Relaxed structures: In3Ga5P2As6

In In3Ga5P2As6, one Ga atom in 10 (site 1 of 5) was replaced by Be or Pb. All runs used one cell of 32 atoms, in which the atoms and the lattice relaxed.

In3Ga5P2As6 (P1), relaxed in r2SCAN+rVV10:
32
Lattice="-0.0007 -8.1282 0.0004 -8.8823 -2.0328 0.0125 -0.4526 2.0325 -10.5832" pbc="T T T"
Ga -0.523 -6.097 -10.536
Ga -0.523 -2.033 -10.536
P -5.047 -6.095 -9.474
P -5.046 -2.031 -9.474
Ga -3.794 -4.064 -9.261
Ga -3.793 0 -9.261
As -8.241 -8.128 -8.324
As -8.24 -4.064 -8.324
Ga -6.859 -6.097 -7.941
Ga -6.858 -2.033 -7.941
As -2.93 -4.064 -7.009
As -2.93 0 -7.01
In -1.384 -6.097 -6.675
In -1.384 -2.033 -6.675
P -5.974 -6.096 -5.703
P -5.973 -2.032 -5.704
Ga -4.704 -4.064 -5.339
Ga -4.703 0 -5.339
As -0.552 -6.093 -4.238
As -0.552 -2.029 -4.238
In -7.874 -6.094 -4.015
In -7.873 -2.03 -4.015
As -3.713 -8.128 -3.049
As -3.712 -4.064 -3.049
Ga -2.363 -6.097 -2.62
Ga -2.363 -2.033 -2.62
As -7.126 -6.098 -1.54
As -7.126 -2.034 -1.54
In -5.585 -8.13 -1.207
In -5.585 -4.066 -1.207
As -1.471 -6.097 -0.287
As -1.47 -2.033 -0.287

Be substituting for Ga (site 1 of 5) in In3Ga5P2As6 (P1), 1 in 10, relaxed in r2SCAN:
32
Lattice="-0.0006 -8.0291 0.0006 -8.9207 -2.0079 0.011 -0.4564 2.008 -10.5886" pbc="T T T"
Ga -0.579 -6.022 -10.546
Be -0.527 -2.008 -10.532
P -5.063 -6.017 -9.484
P -5.076 -2.008 -9.483
Ga -3.77 -4.008 -9.306
Ga -3.776 -0.004 -9.312
As -8.32 -4.016 -8.475
As -8.275 -8.028 -8.35
Ga -6.907 -5.986 -7.963
Ga -6.913 -2.043 -7.968
As -2.953 -4.003 -7.023
As -2.953 -0.007 -7.027
In -1.368 -6.019 -6.691
In -1.325 -2.007 -6.729
P -6.015 -6.018 -5.708
P -6.011 -2.011 -5.721
Ga -4.72 -4.016 -5.338
Ga -4.72 0.001 -5.341
As -0.589 -2.016 -4.251
As -0.574 -6.012 -4.238
In -7.867 -6.015 -3.956
In -7.892 -2.015 -4.011
As -3.73 -8.024 -3.034
As -3.738 -4.021 -3.042
Ga -2.349 -6.017 -2.553
Ga -2.361 -2.013 -2.554
As -7.178 -2.008 -1.533
As -7.307 -6.023 -1.438
In -5.62 -7.982 -1.205
In -5.622 -4.064 -1.207
As -1.396 -5.914 -0.262
As -1.398 -2.116 -0.265

Be substituting for Ga (site 1 of 5) in In3Ga5P2As6 (P1), 1 in 10, relaxed in PBEsol:
32
Lattice="-0.0009 -7.9999 0.0011 -8.8914 -2.0009 0.0122 -0.4535 2.0013 -10.5564" pbc="T T T"
Ga -0.581 -6 -10.514
Be -0.531 -2 -10.495
P -5.044 -5.994 -9.454
P -5.059 -2 -9.453
Ga -3.757 -3.992 -9.281
Ga -3.763 -0.004 -9.288
As -8.294 -4.002 -8.465
As -8.244 -7.998 -8.327
Ga -6.882 -5.963 -7.937
Ga -6.89 -2.038 -7.943
As -2.941 -3.986 -7.001
As -2.942 -0.007 -7.006
In -1.358 -5.996 -6.672
In -1.313 -1.998 -6.713
P -5.994 -5.995 -5.692
P -5.99 -2.005 -5.706
Ga -4.705 -4.001 -5.318
Ga -4.705 0 -5.321
As -0.571 -5.989 -4.224
As -0.589 -2.01 -4.239
In -7.861 -2.009 -4.001
In -7.834 -5.992 -3.943
As -3.719 -7.994 -3.02
As -3.729 -4.008 -3.029
Ga -2.34 -5.995 -2.538
Ga -2.355 -2.007 -2.538
As -7.154 -2.001 -1.527
As -7.298 -6.001 -1.425
In -5.605 -7.948 -1.197
In -5.606 -4.055 -1.2
As -1.382 -5.882 -0.256
As -1.384 -2.119 -0.26

Be substituting for Ga (site 1 of 5) in In3Ga5P2As6 (P1), 1 in 10, relaxed in r2SCAN+rVV10:
32
Lattice="-0.0006 -7.9953 0.0006 -8.8889 -1.9995 0.0129 -0.4525 1.9995 -10.5505" pbc="T T T"
Ga -0.578 -5.997 -10.507
Be -0.527 -1.999 -10.491
P -5.042 -5.992 -9.449
P -5.056 -2 -9.448
Ga -3.755 -3.992 -9.273
Ga -3.76 -0.004 -9.279
As -8.288 -3.999 -8.446
As -8.242 -7.994 -8.32
Ga -6.88 -5.961 -7.934
Ga -6.886 -2.035 -7.938
As -2.94 -3.986 -6.997
As -2.94 -0.007 -7.001
In -1.358 -5.994 -6.667
In -1.315 -1.998 -6.706
P -5.991 -5.992 -5.688
P -5.987 -2.003 -5.701
Ga -4.7 -3.999 -5.317
Ga -4.7 0 -5.32
As -0.573 -5.986 -4.221
As -0.589 -2.008 -4.234
In -7.861 -2.007 -3.996
In -7.835 -5.99 -3.941
As -3.717 -7.99 -3.023
As -3.725 -4.004 -3.031
Ga -2.34 -5.992 -2.541
Ga -2.354 -2.005 -2.54
As -7.154 -1.999 -1.524
As -7.287 -5.998 -1.43
In -5.601 -7.947 -1.201
In -5.603 -4.049 -1.203
As -1.39 -5.888 -0.259
As -1.392 -2.109 -0.262

Pb substituting for Ga (site 1 of 5) in In3Ga5P2As6 (P1), 1 in 10, relaxed in r2SCAN:
32
Lattice="0.0146 -8.2372 0.0073 -9.0062 -2.0434 -0.0141 -0.4968 2.0697 -10.7134" pbc="T T T"
Ga -0.512 -6.167 -10.65
Pb -0.642 -2.043 -10.636
P -5.207 -6.165 -9.57
P -5.137 -2.038 -9.603
Ga -3.919 -4.137 -9.358
Ga -3.924 0.055 -9.36
As -8.377 -8.231 -8.422
As -8.277 -4.099 -8.224
Ga -6.972 -6.187 -7.995
Ga -6.934 -2.019 -8.012
As -2.975 -4.106 -7.11
As -2.99 0.011 -7.112
In -1.426 -6.171 -6.748
In -1.437 -2.04 -6.705
P -6.041 -6.176 -5.784
P -6.051 -2.033 -5.773
Ga -4.77 -4.101 -5.421
Ga -4.791 0.016 -5.432
As -0.548 -6.175 -4.295
As -0.535 -2.053 -4.27
In -7.976 -6.163 -4.117
In -7.985 -2.03 -4.088
As -3.778 -8.239 -3.154
As -3.735 -4.095 -3.112
Ga -2.425 -6.202 -2.717
Ga -2.413 -2.008 -2.72
As -7.057 -6.172 -1.687
As -7.211 -2.051 -1.588
In -5.606 -8.261 -1.239
In -5.61 -4.076 -1.245
As -1.635 -6.415 -0.351
As -1.649 -1.822 -0.356

Pb substituting for Ga (site 1 of 5) in In3Ga5P2As6 (P1), 1 in 10, relaxed in PBEsol:
32
Lattice="0.0185 -8.2119 0.0088 -8.9732 -2.0327 -0.0072 -0.4882 2.0656 -10.6861" pbc="T T T"
Ga -0.481 -6.146 -10.613
Pb -0.645 -2.036 -10.62
P -5.11 -2.029 -9.575
P -5.178 -6.141 -9.539
Ga -3.899 -4.118 -9.329
Ga -3.906 0.058 -9.331
As -8.334 -8.204 -8.385
As -8.252 -4.08 -8.213
Ga -6.942 -6.161 -7.971
Ga -6.903 -2.01 -7.99
As -2.957 -4.09 -7.084
As -2.977 0.015 -7.087
In -1.413 -6.148 -6.726
In -1.425 -2.029 -6.688
P -6.013 -6.149 -5.768
P -6.025 -2.027 -5.757
Ga -4.759 -8.191 -5.406
Ga -4.75 -4.084 -5.4
As -0.537 -6.154 -4.281
As -0.526 -2.047 -4.259
In -7.934 -6.139 -4.105
In -7.949 -2.018 -4.081
As -3.76 -8.209 -3.14
As -3.721 -4.083 -3.098
Ga -2.41 -6.178 -2.703
Ga -2.403 -2.001 -2.709
As -7.032 -6.152 -1.674
As -7.178 -2.041 -1.586
In -5.575 -8.232 -1.226
In -5.587 -4.062 -1.233
As -1.626 -6.408 -0.343
As -1.64 -1.808 -0.349

Pb substituting for Ga (site 1 of 5) in In3Ga5P2As6 (P1), 1 in 10, relaxed in r2SCAN+rVV10:
32
Lattice="0.0151 -8.2031 0.008 -8.9696 -2.0343 -0.0148 -0.496 2.0621 -10.6717" pbc="T T T"
Ga -0.504 -6.14 -10.605
Pb -0.656 -2.033 -10.589
P -5.113 -2.029 -9.567
P -5.187 -6.138 -9.531
Ga -3.904 -4.12 -9.322
Ga -3.909 0.056 -9.324
As -8.34 -8.198 -8.388
As -8.243 -4.081 -8.196
Ga -6.946 -6.161 -7.963
Ga -6.904 -2.01 -7.984
As -2.961 -4.088 -7.083
As -2.978 0.012 -7.086
In -1.418 -6.145 -6.721
In -1.428 -2.03 -6.679
P -6.015 -6.149 -5.761
P -6.024 -2.024 -5.754
Ga -4.75 -4.084 -5.4
Ga -4.772 0.017 -5.413
As -0.546 -6.149 -4.277
As -0.534 -2.044 -4.251
In -7.941 -6.137 -4.099
In -7.951 -2.02 -4.076
As -3.765 -8.203 -3.144
As -3.72 -4.079 -3.101
Ga -2.416 -6.175 -2.706
Ga -2.406 -1.999 -2.709
As -7.038 -6.146 -1.672
As -7.181 -2.042 -1.585
In -5.582 -8.224 -1.233
In -5.588 -4.061 -1.241
As -1.63 -6.396 -0.351
As -1.644 -1.805 -0.356
